Relaxed structures: MgCO3

The amount of B in MgCO3 was varied, by putting it in place of one C atom in cells of 40 and 20 atoms. In each cell the atoms and the lattice relaxed.

B substituting for C in MgCO3 (R-3c), 12.5% B, spin-polarized, relaxed in PBE (VASP):
{"group": "R32", "cell": {"a": 9.377, "c": 15.248}, "sites": [["B", "3b", 0, 0, 0.5], ["C", "3a", 0, 0, 0], ["C", "9d", 0, 0.5007, 0], ["C", "9e", 0, 0.5029, 0.5], ["Mg", "6c", 0, 0, 0.2506], ["Mg", "18f", 0.0008, 0.4974, 0.2506], ["O", "9d", 0, 0.3623, 0], ["O", "9d", 0, 0.8616, 0], ["O", "9e", 0, 0.1461, 0.5], ["O", "9e", 0, 0.6414, 0.5], ["O", "18f", 0.0277, 0.8327, 0.3326], ["O", "18f", 0.0316, 0.1949, 0.8335]]}

B substituting for C in MgCO3 (R-3c), 25% B, spin-polarized, relaxed in PBE (VASP):
{"group": "R32", "cell": {"a": 4.688, "c": 30.586}, "sites": [["B", "3b", 0, 0, 0.5], ["C", "3a", 0, 0, 0], ["C", "6c", 0, 0, 0.2506], ["Mg", "6c", 0, 0, 0.1241], ["Mg", "6c", 0, 0, 0.3747], ["O", "9d", 0, 0.2768, 0], ["O", "9e", 0, 0.2932, 0.5], ["O", "18f", 0.0021, 0.7243, 0.2507]]}
